W2AlGaSe8 (Cm)

W2AlGaSe8 was modelled from WAlO4 (C2/m) by replacing O by Se, then replacing 50% of the Al by Ga in an ordered pattern.

Method
We optimised the atoms and lattice with plane-wave r2SCAN in VASP, keeping the symmetry. For comparison we relaxed it with PBEsol (VASP) and the machine-learned potential PET-OMat-S+D3(BJ).

Computing times, on virtual CPUs of a shared Intel Xeon server
Method | k-points | One run
r2SCAN (VASP) | 4×4×4 | not given
r2SCAN (GPAW) | 4×4×4 | 2.7 min on 6 CPUs
PBEsol (VASP) | 4×4×4 | not given
revTPSS (VASP) | 4×4×4 | not given
HSE06 (VASP) | 2×2×2 | not given
PET-OMat-S+D3(BJ) | n/a | under 1 s on 1 CPU
One run is the wall time to compute the 12-atom cell from scratch, at fixed geometry with those k-points, plus any analysis of its bands, orbitals and charges, which differs between methods.

Structure
data_W2AlGaSe8
_symmetry_space_group_name_H-M 'Cm'
_symmetry_Int_Tables_number 8
_cell_length_a 11.491
_cell_length_b 7.108
_cell_length_c 6.491
_cell_angle_alpha 90
_cell_angle_beta 97.91
_cell_angle_gamma 90
loop_
_atom_site_label
_atom_site_fract_x
_atom_site_fract_y
_atom_site_fract_z
Se1 0.1162 0 0.8825
Se2 0.8882 0 0.1268
Se3 0.3542 0 0.1336
Se4 0.6447 0 0.8655
Se5 0.1232 0.2694 0.3518
Se6 0.3782 0.2372 0.648
Ga1 0.2106 0 0.5658
Al1 0.7859 0 0.4327
W1 0.4987 0.1977 0.9967

Properties
Formation energy (eV/atom): r2SCAN gives −0.451, PBEsol gives −0.383, PET-OMat-S+D3(BJ) gives −0.375
Volume per atom (Å³): r2SCAN gives 21.88, PBEsol gives 20.92, PET-OMat-S+D3(BJ) gives 20.95
Bulk modulus (GPa): r2SCAN gives 56, PBEsol gives 66, PET-OMat-S+D3(BJ) gives 60
Shear modulus (GPa): r2SCAN gives 33, PBEsol gives 34, PET-OMat-S+D3(BJ) gives 32

It has no band gap in r2SCAN. The hybrid B3LYP in the program VASP has no result, as it ends with partly filled bands, in which exact exchange at long range can trap a run.

Stability
At 0 K, PBEsol finds no imaginary vibration at the zone centre.